Relaxed structures: CuAsS

One point defect at a time was put into CuAsS: Cu-on-S antisite; S interstitial; Ar interstitial. The perfect cell has 24 atoms. Its lattice was held, and the atoms relaxed.

A neutral Cu-on-S antisite in CuAsS (Pnma), 24-atom cell, relaxed in r2SCAN:
24
Lattice="0 3.7711 5.4069 0 -3.7711 5.4069 11.3412 0 0" pbc="T T T"
S 7.596 0.912 1.753
As 11.25 0.98 1.908
Cu 3.703 0.962 2.344
Cu 7.618 -0.943 3.062
As 0.218 -0.943 3.476
S 3.791 -0.943 3.625
S 9.459 -0.943 4.38
As 5.835 -0.943 4.597
As 5.897 2.828 4.607
Cu 9.241 2.828 4.602
Cu 1.954 2.828 4.968
Cu 2.008 -0.943 5.051
Cu 9.391 -2.586 5.877
Cu 9.391 0.701 5.877
As 5.522 -2.826 6.205
As 5.522 0.94 6.205
S 1.95 -2.845 6.316
S 1.95 0.959 6.316
S 7.596 0.974 7.16
As 11.25 0.906 7.315
Cu 3.703 0.924 7.751
Cu 7.466 -0.943 8.312
As 0.007 -0.943 9.01
S 3.777 -0.943 9.047

A neutral S interstitial in CuAsS (Pnma), 24-atom cell, relaxed in r2SCAN:
25
Lattice="0 3.7711 5.4069 0 -3.7711 5.4069 11.3412 0 0" pbc="T T T"
S 7.573 1.036 1.623
As 11.201 0.983 1.857
Cu 3.724 0.794 2.193
Cu 7.759 -0.699 3.096
S 3.634 -1.086 3.499
As 0.156 -0.887 3.498
S 3.816 2.492 3.775
As 5.707 -0.921 4.447
S 9.494 2.894 4.419
S 9.484 -0.847 4.51
As 5.976 2.812 4.469
Cu 1.955 -0.898 5.006
Cu 2.001 2.809 5.089
Cu 9.407 -2.779 5.716
Cu 9.465 1.057 5.678
As 5.535 -2.841 5.971
S 1.896 -2.803 6.283
S 4.809 -0.028 6.323
S 1.85 0.921 6.396
As 5.874 1.843 6.746
As 11.162 0.971 7.298
S 7.905 1.087 7.27
Cu 3.232 0.61 8.185
Cu 7.769 -0.895 8.339
As 0.212 -0.912 8.901

A neutral S interstitial in CuAsS (Pnma), 24-atom cell, relaxed in PBEsol:
25
Lattice="0 3.7547 5.3558 0 -3.7547 5.3558 11.2537 0 0" pbc="T T T"
S 7.529 1.021 1.614
As 11.104 0.992 1.832
Cu 3.696 0.784 2.161
Cu 7.72 -0.716 3.035
S 3.595 -1.07 3.455
As 0.172 -0.872 3.466
S 3.773 2.466 3.721
As 5.686 -0.883 4.391
As 5.944 2.752 4.427
S 9.413 2.891 4.381
S 9.4 -0.835 4.477
Cu 1.959 -0.873 4.977
Cu 2.01 2.806 5.059
Cu 9.325 -2.759 5.64
Cu 9.364 1.063 5.609
As 5.487 -2.832 5.894
S 1.896 -2.775 6.203
S 4.752 -0.085 6.312
S 1.851 0.929 6.335
As 5.781 1.839 6.729
As 11.055 0.976 7.227
S 7.839 1.069 7.215
Cu 3.193 0.61 8.131
Cu 7.727 -0.905 8.243
As 0.237 -0.899 8.819

A neutral Ar interstitial in CuAsS (Pnma), 24-atom cell, relaxed in r2SCAN:
25
Lattice="0 3.7711 5.4069 0 -3.7711 5.4069 11.3412 0 0" pbc="T T T"
S 7.586 0.943 1.693
As 11.174 0.942 1.948
Cu 3.694 0.944 2.366
Cu 7.765 -0.967 2.896
As 0.174 -0.959 3.549
S 3.66 -0.84 3.788
As 5.822 -1.218 4.371
S 9.465 -0.986 4.445
S 9.465 2.871 4.445
As 7.009 0.943 4.946
Cu 1.898 -0.92 5.192
Cu 1.898 2.805 5.192
Cu 9.522 0.942 5.656
Cu 9.412 -2.829 5.778
As 5.486 -2.828 6.231
S 1.876 -2.829 6.415
S 1.81 0.943 6.509
Ar 4.715 0.943 6.753
S 7.754 0.943 7.095
As 11.119 0.942 7.338
Cu 7.765 -0.919 8.302
Cu 2.873 0.944 8.565
As 0.174 -0.928 8.955
S 3.66 -1.044 9.194
As 5.822 -0.667 9.779

A neutral Ar interstitial in CuAsS (Pnma), 24-atom cell, relaxed in PBEsol:
25
Lattice="0 3.7547 5.3558 0 -3.7547 5.3558 11.2537 0 0" pbc="T T T"
S 7.544 0.939 1.718
As 11.075 0.941 1.952
Cu 3.641 0.938 2.398
Cu 7.739 -0.969 2.861
As 0.204 -0.97 3.518
S 3.624 -0.866 3.737
As 5.795 -1.275 4.315
S 9.387 -0.991 4.418
S 9.387 2.871 4.419
As 6.96 0.938 4.851
Cu 1.906 -0.929 5.165
Cu 1.906 2.809 5.167
Cu 9.413 0.939 5.565
Cu 9.33 -2.815 5.729
As 5.425 -2.816 6.217
S 1.876 -2.814 6.37
S 1.788 0.939 6.42
Ar 4.672 0.933 6.635
S 7.686 0.938 7.033
As 10.994 0.94 7.256
Cu 7.739 -0.909 8.219
Cu 2.791 0.937 8.46
As 0.204 -0.903 8.874
S 3.624 -1.015 9.095
As 5.795 -0.605 9.673
